Orthorhombic NbAl5 from first principles

This crystal was built from TiAl5 (Amm2; itself made from Al by substitution) by replacing Ti by Nb.

r2SCAN: meta-GGA DFT (our DFT code), gave the structure
HSE06: hybrid DFT (our DFT code), relaxed for itself

Computing times, on virtual CPUs of a shared AMD EPYC server
Method | k-points | One run
r2SCAN (our DFT code) | 13×8×13 | 1.7 min on 1 CPU
r2SCAN (VASP) | 13×8×13 | not given
SCAN (VASP) | 13×8×13 | not given
HSE03 (our DFT code) | 11×7×11 | 48 s on 6 CPUs
HSE06 (our DFT code) | 11×7×11 | 49 s on 6 CPUs
PBEsol+DMFT (w2dynamics) | 12×8×12 | not given
One run is the wall time to compute the 6-atom cell from scratch, at fixed geometry with those k-points, plus any analysis of its bands, orbitals and charges, which differs between methods. DMFT's k-points and times are for primitive cells, which can have fewer atoms, and one run covers its bands and all the iterations of its loop.

The plasma energy is the unscreened one, from the bands' slopes on the Fermi surface, which was sampled on a fine grid of its own, and not on the k-mesh. It is not the plasmon's energy, which is shifted by transitions between bands. Among metals that have been measured, Drude fits to optical data mostly come within 10% of such values for simple and noble metals. They are up to about 40% lower for transition metals and their compounds, and lower still for strongly correlated ones. The mean over directions is a root mean square. The product ρλ of resistivity and mean free path follows from the Fermi surface alone, which was sampled on a fine grid of its own, and not on the k-mesh. It assumes one mean free path λ for all electrons, and gives neither ρ nor λ by itself. The smaller it is, the less resistivity a thin film's or wire's surfaces add. As a guide to real films it is rough: among metals that have been measured, fits to resistivity against thickness match it for some, and are larger for most, at times tenfold. The mean over directions is a harmonic one. HSE06 tends to make a metal's bands too wide and its moments too large, so a GGA is often nearer to measurement.

The crystal is orthorhombic (Amm2). Its primitive cell in fractional coordinates:
a, b, c = 2.834, 4.689, 7.429 Å; α, β, γ = 90°, 100.99°, 90°
Al 0.5549 0.5 0.1097
Al 0.4467 0 0.8935
Al 0.1121 0 0.2242
Al 0.8876 0.5 0.7752
Al 0.779 0 0.558
Nb 0.2197 0.5 0.4394

At 0 K, PBEsol in our DFT code finds an imaginary vibration in a supercell of 450 atoms, which may only come from too few k-points.

Property | r2SCAN | HSE06
Formation energy (eV/atom) | −0.146 | −0.160
Volume per atom (Å³) | 16.15 | 16.27
Drude plasma energy (mean over directions), in eV | 5.26 | n/a
Resistivity times mean free path, ρλ (mean over directions), in 10⁻¹⁶ Ω m² | 14.4 | n/a

It has no band gap in r2SCAN, and the states at the Fermi level are mainly Al p and Nb d. It has none in HSE03 or HSE06 either. Dynamical mean-field theory (PBEsol+DMFT in w2dynamics; U = 3 eV and J = 0.48 eV on Nb d) describes the paramagnet at 600 K. Such results depend on U and J. The paramagnet is a Fermi liquid. It has a mass enhancement of 1.0 and no large unscreened d moment.